Relaxed structures: Ag2CdGeS4

In Ag2CdGeS4, a fraction x of the S atoms was replaced by Se. Every composition used one cell of 8 atoms with 4 of these sites, and the atoms and the lattice relaxed.

Ag2CdGeS4 (I-42m), relaxed in LDA (CP2K):
{"group": "I-42m", "cell": {"a": 5.542, "c": 11.318}, "sites": [["Ag", "4d", 0, 0.5, 0.25], ["Cd", "2a", 0, 0, 0], ["Ge", "2b", 0, 0, 0.5], ["S", "8i", 0.2257, 0.2257, 0.6188]]}

Ag2CdGeSe2S2 (C2), relaxed in LDA (CP2K):
{"group": "C2", "cell": {"a": 12.835, "b": 5.655, "c": 5.686, "beta": 115.62}, "sites": [["Ag", "4c", 0.2497, 0.5116, 0.2845], ["Cd", "2a", 0, 0.9941, 0], ["Ge", "2b", 0, 0.4885, 0.5], ["S", "4c", 0.1138, 0.2711, 0.3802], ["Se", "4c", 0.1273, 0.726, 0.8495]]}

Ag2CdGeSe4 (I-42m), relaxed in LDA (CP2K):
{"group": "I-42m", "cell": {"a": 5.824, "c": 11.823}, "sites": [["Ag", "4d", 0, 0.5, 0.25], ["Cd", "2a", 0, 0, 0], ["Ge", "2b", 0, 0, 0.5], ["Se", "8i", 0.23, 0.23, 0.6215]]}
